Relaxed structures: Cs3Rb3Bi2

The outermost plane of Cs on both faces of a (11-20) film of Cs3Rb3Bi2 was replaced by Na or K. The film has 24 atoms in its cell. They relaxed, at the in-plane lattice that an earlier step gave it.

A (11-20) film of Cs3Rb3Bi2, about 10 Å thick, relaxed in PBEsol:
24
Lattice="11.724 0 0 0 11.1497 0 0 0 19.4369" pbc="T T F"
Cs 5.988 1.852 6.065
Cs 0.117 5.584 6.055
Cs 7.613 5.559 6.196
Rb 1.715 1.986 6.372
Rb 9.801 9.818 6.441
Rb 3.781 8.767 6.479
Bi 9.743 2.255 6.634
Bi 3.842 5.163 6.682
Cs 0.024 0.201 9.718
Cs 7.736 0.267 9.718
Rb 4.004 3.224 9.718
Rb 9.887 4.166 9.718
Rb 1.847 7.106 9.718
Cs 5.894 7.181 9.718
Bi 9.797 7.854 9.718
Bi 3.85 10.677 9.718
Bi 9.743 2.255 12.802
Bi 3.842 5.163 12.755
Rb 3.781 8.767 12.957
Rb 9.801 9.818 12.995
Rb 1.715 1.986 13.065
Cs 7.613 5.559 13.241
Cs 5.988 1.852 13.372
Cs 0.117 5.584 13.382

A (11-20) film of Cs3Rb3Bi2, about 10 Å thick, with Na for the outermost Cs, relaxed in PBEsol:
24
Lattice="11.724 0 0 0 11.1497 0 0 0 20.3126" pbc="T T F"
Rb 1.629 3.649 5.815
Na 7.535 3.798 6.385
Rb 4.601 8.408 6.834
Rb 10.407 10.094 6.84
Bi 10.235 2.527 7.522
Bi 4.732 4.858 7.536
Na 4.802 1.764 8.141
Na 10.509 5.523 8.333
Cs 8.305 0.107 10.156
Cs 0.637 0.424 10.156
Rb 7.555 3.72 10.156
Rb 2.294 3.795 10.156
Cs 6.643 7.266 10.156
Rb 2.397 7.477 10.156
Bi 10.492 8.088 10.156
Bi 4.467 10.526 10.156
Na 10.509 5.523 11.979
Na 4.802 1.764 12.171
Bi 10.235 2.527 12.791
Bi 4.732 4.858 12.777
Rb 4.601 8.408 13.478
Rb 10.407 10.094 13.473
Na 7.535 3.798 13.928
Rb 1.629 3.649 14.497

A (11-20) film of Cs3Rb3Bi2, about 10 Å thick, with Na for the outermost Cs, relaxed in r2SCAN:
24
Lattice="11.724 0 0 0 11.1497 0 0 0 20.3126" pbc="T T F"
Rb 1.62 3.67 5.671
Na 7.517 3.804 6.312
Rb 4.611 8.454 6.775
Rb 10.407 10.046 6.786
Bi 10.221 2.521 7.398
Bi 4.718 4.869 7.446
Na 4.789 1.796 8.109
Na 10.512 5.486 8.294
Cs 8.347 0.114 10.156
Cs 0.621 0.423 10.156
Rb 7.553 3.714 10.156
Rb 2.265 3.792 10.156
Cs 6.634 7.263 10.156
Rb 2.473 7.442 10.156
Bi 10.529 8.01 10.156
Bi 4.476 10.593 10.156
Na 10.512 5.486 12.018
Na 4.789 1.796 12.204
Bi 10.221 2.521 12.914
Bi 4.718 4.869 12.866
Rb 4.611 8.454 13.537
Rb 10.407 10.046 13.527
Na 7.517 3.804 14
Rb 1.62 3.67 14.641

A (11-20) film of Cs3Rb3Bi2, about 10 Å thick, with K for the outermost Cs, relaxed in PBEsol:
24
Lattice="11.724 0 0 0 11.1497 0 0 0 20.3126" pbc="T T F"
Rb 1.718 1.976 6.541
K 6.101 2.137 6.615
K 7.614 5.443 6.836
Rb 3.889 8.717 6.843
K 0.197 5.401 6.943
Rb 9.713 9.855 6.878
Bi 9.7 2.347 7.062
Bi 3.903 5.105 7.105
Cs 0.015 0.302 10.156
Cs 7.656 0.278 10.156
Rb 3.849 3.14 10.156
Rb 9.685 4.174 10.156
Cs 5.868 7.117 10.156
Rb 1.87 7.232 10.156
Bi 9.802 7.846 10.156
Bi 3.824 10.592 10.156
Bi 3.903 5.105 13.207
Bi 9.7 2.347 13.251
K 0.197 5.401 13.37
Rb 9.713 9.855 13.434
K 7.614 5.443 13.476
Rb 3.889 8.717 13.469
K 6.101 2.137 13.697
Rb 1.718 1.976 13.771
